Relaxed structures: HfPd2Al

In HfPd2Al, every Al atom was replaced by Li, Ga or In. Each began in the structure of HfPd2Al, and the atoms and the lattice relaxed within its symmetry.

HfPd2Al (Fm-3m), relaxed in PBEsol (VASP):
{"group": "Fm-3m", "cell": {"a": 6.347}, "sites": [["Al", "4a", 0, 0, 0], ["Hf", "4b", 0, 0, 0.5], ["Pd", "8c", 0.25, 0.25, 0.25]]}

HfPd2Al (Fm-3m), relaxed in LDA (Quantum ESPRESSO):
{"group": "Fm-3m", "cell": {"a": 6.3}, "sites": [["Al", "4a", 0, 0, 0], ["Hf", "4b", 0, 0, 0.5], ["Pd", "8c", 0.25, 0.25, 0.25]]}

HfPd2Li (Fm-3m), relaxed in PBEsol (VASP):
{"group": "Fm-3m", "cell": {"a": 6.294}, "sites": [["Hf", "4b", 0, 0, 0.5], ["Li", "4a", 0, 0, 0], ["Pd", "8c", 0.25, 0.25, 0.25]]}

HfPd2Ga (Fm-3m), relaxed in LDA (Quantum ESPRESSO):
{"group": "Fm-3m", "cell": {"a": 6.283}, "sites": [["Ga", "4a", 0, 0, 0], ["Hf", "4b", 0, 0, 0.5], ["Pd", "8c", 0.25, 0.25, 0.25]]}

HfPd2In (Fm-3m), relaxed in LDA (Quantum ESPRESSO):
{"group": "Fm-3m", "cell": {"a": 6.441}, "sites": [["Hf", "4b", 0, 0, 0.5], ["In", "4a", 0, 0, 0], ["Pd", "8c", 0.25, 0.25, 0.25]]}

HfPd2Ga (Fm-3m), held on the lattice of HfPd2Al, relaxed in PBEsol (VASP):
{"group": "Fm-3m", "cell": {"a": 6.347}, "sites": [["Ga", "4a", 0, 0, 0], ["Hf", "4b", 0, 0, 0.5], ["Pd", "8c", 0.25, 0.25, 0.25]]}

HfPd2Ga (Fm-3m), held on the lattice of HfPd2Al, relaxed in LDA (Quantum ESPRESSO):
{"group": "Fm-3m", "cell": {"a": 6.3}, "sites": [["Ga", "4a", 0, 0, 0], ["Hf", "4b", 0, 0, 0.5], ["Pd", "8c", 0.25, 0.25, 0.25]]}
